Monoclinic BaSrMgB2S6 from first principles

This crystal was modelled from Ba2MgB2S6 (C2/m) by replacing 50% of the Ba by Sr in an ordered pattern.

r2SCAN: meta-GGA DFT (our DFT code), gave the structure
HSE06: hybrid DFT (our DFT code), at the r2SCAN geometry
PBEsol: plane-wave DFT (our DFT code), relaxed for itself

Computing times, on virtual CPUs of a shared AMD EPYC server
Method | k-points | One run
r2SCAN (our DFT code) | 5×5×4 | 91 s on 1 CPU
PBEsol (our DFT code) | 5×5×4 | 47 s on 1 CPU
r2SCAN+D3(BJ) (VASP) | 5×5×4 | not given
TASK (VASP) | 5×5×4 | not given
HSE06 (our DFT code) | 3×3×2 | 50 s on 1 CPU
RS-DDH (our DFT code) | 3×3×2 | 56 s on 1 CPU
One run is the wall time to compute the 11-atom cell from scratch, at fixed geometry with those k-points, plus any analysis of its bands, orbitals and charges, which differs between methods. One run of RS-DDH (our DFT code) leaves out the run for its permittivity.

The formation energy's elemental references include the S8 molecule.

Property | Method and value
Band gap (eV) | r2SCAN gives 2.03, HSE06 gives 2.61, PBEsol gives 1.50
Formation energy (eV/atom) | r2SCAN gives −1.455, PBEsol gives −1.266
Volume per atom (Å³) | r2SCAN gives 21.93, PBEsol gives 21.16
Harmonic-mean electron mass (m_e) | r2SCAN gives 0.791, PBEsol gives 0.738
Mean electronic permittivity | r2SCAN gives 4.68, PBEsol gives 5.37

In r2SCAN the gap is indirect; the valence edge is mainly S p.

At 0 K, r2SCAN finds it unstable, with imaginary vibration at the zone centre (down to 44i cm⁻¹).

data_BaSrMgB2S6
_symmetry_space_group_name_H-M 'Cm'
_symmetry_Int_Tables_number 8
_cell_length_a 11.298
_cell_length_b 6.404
_cell_length_c 7.578
_cell_angle_alpha 90
_cell_angle_beta 118.38
_cell_angle_gamma 90
loop_
_atom_site_label
_atom_site_fract_x
_atom_site_fract_y
_atom_site_fract_z
B1 0.4518 0 0.2383
B2 0.5508 0 0.7649
Mg1 0.9991 0 0.0027
S1 0.2718 0 0.1431
S2 0.7257 0 0.828
S3 0.0448 0.2542 0.2899
S4 0.4559 0.2417 0.7221
Sr1 0.206 0 0.7045
Ba1 0.7934 0 0.2947

B has 3 S at 1.80 to 1.83 Å.